Relaxed structures: C2H6Se6

Hydrostatic pressure was applied to C2H6Se6. The atoms and the lattice relaxed at each pressure.

C2H6Se6 (P21/c), relaxed in HSE06+D3(BJ):
{"group": "P2_1/c", "cell": {"a": 8.837, "b": 4.061, "c": 14.956, "beta": 110.12}, "sites": [["C", "4e", 0.0573, 0.0782, 0.0417], ["H", "4e", 0.1638, 0.194, 0.213], ["H", "4e", 0.3392, 0.1617, 0.9058], ["H", "4e", 0.4737, 0.7043, 0.1458], ["Se", "4e", 0.0167, 0.0118, 0.1556], ["Se", "4e", 0.2244, 0.1862, 0.536], ["Se", "4e", 0.4069, 0.0291, 0.8355]]}

C2H6Se6 (P21/c), at 2 GPa, relaxed in r2SCAN+D3(BJ):
{"group": "P2_1/c", "cell": {"a": 8.261, "b": 3.886, "c": 14.626, "beta": 108.19}, "sites": [["C", "4e", 0.0603, 0.0803, 0.0411], ["H", "4e", 0.1786, 0.1854, 0.2165], ["H", "4e", 0.3397, 0.178, 0.904], ["H", "4e", 0.4527, 0.7314, 0.1498], ["Se", "4e", 0.0213, 0.502, 0.6594], ["Se", "4e", 0.2356, 0.1589, 0.5329], ["Se", "4e", 0.4066, 0.0171, 0.8307]]}

C2H6Se6 (P21/c), at 2 GPa, relaxed in rVV10:
{"group": "P2_1/c", "cell": {"a": 8.243, "b": 3.92, "c": 14.739, "beta": 107.99}, "sites": [["C", "4e", 0.0596, 0.081, 0.0403], ["H", "4e", 0.1803, 0.191, 0.2166], ["H", "4e", 0.3423, 0.1757, 0.9048], ["H", "4e", 0.4465, 0.7292, 0.1488], ["Se", "4e", 0.0199, 0.0028, 0.1603], ["Se", "4e", 0.2379, 0.1544, 0.5321], ["Se", "4e", 0.4109, 0.0149, 0.8307]]}

C2H6Se6 (P21/c), at 2 GPa, relaxed in HSE06+D3(BJ):
{"group": "P2_1/c", "cell": {"a": 8.209, "b": 3.832, "c": 14.505, "beta": 108.17}, "sites": [["C", "4e", 0.0608, 0.0802, 0.0417], ["H", "4e", 0.179, 0.1836, 0.2174], ["H", "4e", 0.3389, 0.1756, 0.9037], ["H", "4e", 0.4518, 0.7338, 0.1498], ["Se", "4e", 0.0217, 0.5072, 0.6599], ["Se", "4e", 0.2351, 0.1553, 0.5333], ["Se", "4e", 0.4072, 0.0111, 0.8308]]}

C2H6Se6 (P21/c), at 4 GPa, relaxed in r2SCAN+D3(BJ):
{"group": "P2_1/c", "cell": {"a": 7.652, "b": 3.796, "c": 14.437, "beta": 105.65}, "sites": [["C", "4e", 0.0665, 0.0802, 0.039], ["H", "4e", 0.1999, 0.2003, 0.2151], ["H", "4e", 0.3332, 0.1402, 0.9033], ["H", "4e", 0.4365, 0.7302, 0.648], ["Se", "4e", 0.0413, 0.5225, 0.662], ["Se", "4e", 0.2449, 0.1347, 0.5216], ["Se", "4e", 0.4092, 0.5183, 0.3265]]}

C2H6Se6 (P21/c), at 4 GPa, relaxed in rVV10:
{"group": "P2_1/c", "cell": {"a": 7.73, "b": 3.83, "c": 14.541, "beta": 105.73}, "sites": [["C", "4e", 0.0653, 0.0798, 0.0386], ["H", "4e", 0.1989, 0.202, 0.2157], ["H", "4e", 0.3349, 0.1348, 0.9042], ["H", "4e", 0.4345, 0.7314, 0.6464], ["Se", "4e", 0.0403, 0.5239, 0.6632], ["Se", "4e", 0.245, 0.1313, 0.5219], ["Se", "4e", 0.4119, 0.5232, 0.3271]]}

C2H6Se6 (P21/c), at 4 GPa, relaxed in HSE06+D3(BJ):
{"group": "P2_1/c", "cell": {"a": 7.578, "b": 3.726, "c": 14.334, "beta": 105.45}, "sites": [["C", "4e", 0.0666, 0.0802, 0.0396], ["H", "4e", 0.1982, 0.1962, 0.2158], ["H", "4e", 0.3358, 0.1396, 0.9037], ["H", "4e", 0.4329, 0.7242, 0.6492], ["Se", "4e", 0.0387, 0.5284, 0.6622], ["Se", "4e", 0.2447, 0.127, 0.5231], ["Se", "4e", 0.4093, 0.524, 0.3262]]}

C2H6Se6 (P21/c), at 6 GPa, relaxed in r2SCAN+D3(BJ):
{"group": "P2_1/c", "cell": {"a": 7.356, "b": 3.721, "c": 14.297, "beta": 104.78}, "sites": [["C", "4e", 0.0691, 0.0808, 0.0384], ["H", "4e", 0.2071, 0.2113, 0.2163], ["H", "4e", 0.333, 0.1315, 0.9053], ["H", "4e", 0.4291, 0.711, 0.6493], ["Se", "4e", 0.0482, 0.5305, 0.6631], ["Se", "4e", 0.2519, 0.1228, 0.5183], ["Se", "4e", 0.4084, 0.5363, 0.3257]]}

C2H6Se6 (P21/c), at 6 GPa, relaxed in rVV10:
{"group": "P2_1/c", "cell": {"a": 7.375, "b": 3.768, "c": 14.456, "beta": 104.49}, "sites": [["C", "4e", 0.0679, 0.0804, 0.0377], ["H", "4e", 0.2038, 0.2141, 0.2152], ["H", "4e", 0.3362, 0.1224, 0.9065], ["H", "4e", 0.4249, 0.7029, 0.6485], ["Se", "4e", 0.0482, 0.5361, 0.6635], ["Se", "4e", 0.2529, 0.1184, 0.5177], ["Se", "4e", 0.4111, 0.546, 0.3262]]}

C2H6Se6 (P21/c), at 6 GPa, relaxed in HSE06+D3(BJ):
{"group": "P2_1/c", "cell": {"a": 7.291, "b": 3.657, "c": 14.198, "beta": 104.6}, "sites": [["C", "4e", 0.0695, 0.0808, 0.039], ["H", "4e", 0.2052, 0.2104, 0.2164], ["H", "4e", 0.3343, 0.127, 0.9047], ["H", "4e", 0.425, 0.7061, 0.6492], ["Se", "4e", 0.0454, 0.5337, 0.6635], ["Se", "4e", 0.2517, 0.1158, 0.5193], ["Se", "4e", 0.4098, 0.5425, 0.3253]]}
